MgCu3Ni4O8 (R-3m)

The starting structure is that of Li3MgNi4O8 (R-3m), with Li replaced by Cu.

Method
VASP relaxed the atoms and the lattice in PBE+U, with PBE PAW potentials (O, Mg, Ni_pv, Cu), a 520 eV cutoff, Gaussian smearing of 0.05 eV, U = 6.2 eV on Ni d and 5×5×5 k-points along the computed cell's own vectors. r2SCAN was run once at that geometry, with no U, from the same starting spins. The spins are collinear and spin–orbit coupling is left out, so no moment has an orbital part. An atom's moment is the part within a sphere round it, so the atoms' moments needn't add up to the cell's. In a test, such moments on V to Ni lay typically 0.2 to 0.4 μB from measured ordered moments. In a test, a search of spin orders like the one below ended with antiparallel spins for three in four known antiferromagnets, and with parallel ones for seven in eight ferromagnets.

Computing times, on virtual CPUs of a shared server
Method | k-points | Work | Runs | Total CPU time
PBE+U (VASP) | 5×5×5 | 1 cell of 16 atoms, relaxed | 12 | 7.6 h
r2SCAN (VASP) | 5×5×5 | 1 cell of 16 atoms, fixed geometry | 1 | 3.9 h
A total includes any relaxation, mostly from another method's geometry, and further runs for band edges, spin states, other properties or references, whose cells and meshes can differ.

A machine-learned potential finds that the relaxed structure, once disturbed, distorts and gains about 31 meV per atom or more. In a metal, r2SCAN tends to overstate moments. The PBE+U formation energy is against the pure elements, each relaxed by the same method but with no U on Ni. It includes the fitted corrections of Wang et al. (2021) that the Materials Project uses: −0.687 eV for each O and −2.541 eV for each Ni. In a test on known compounds, such values lay typically 0.05 eV per atom from measured enthalpies, and over 0.18 in one case of ten. It doesn't show whether the crystal is stable against other compounds.

Results
Net spin moment of the 16-atom cell: PBE+U gives 5.00 μB, r2SCAN gives 5.00 μB
Formation energy: PBE+U gives −1.259 eV/atom
Volume: PBE+U gives 9.50 Å³ per atom

In PBE+U the state given has antiparallel spins that don't cancel, and no gap or one of under 0.1 eV. Its spins started with sizes of 3 μB on Ni and 1 μB on Cu. The crystal was first relaxed from a start with parallel spins, and two other patterns of signs were then tried at that geometry. The first state is the one given. The nearest other had antiparallel spins that don't cancel, with a net moment of 1.03 μB for this cell, and lay 1 meV per atom of Cu or Ni above it. So small a difference leaves the true order open. The relaxation kept the symmetry of the atoms and their starting spins. Any distortions of under 0.02 Å were then averaged out.

Structure
The crystal is trigonal, R-3m (No. 166, hexagonal axes), with a = 5.983 Å, c = 14.701 Å. These and the sites are of the conventional cell, and the computed one has 16 atoms.

Element | Site | Position | Spin moment in PBE+U (μB) | Spin moment in r2SCAN (μB)
O | 18h | 0.1681, 0.3362, 0.0825 | −0.03 | 0.03
O | 6c | 0, 0, 0.2563 | −0.08 | 0.00
Mg | 3b | 0, 0, 1/2 | 0.01 | 0.01
Ni | 9e | 0, 1/2, 0 | 1.70 | 1.49
Ni | 3a | 0, 0, 0 | 1.79 | 1.68
Cu | 9d | 0, 1/2, 1/2 | −0.52 | −0.47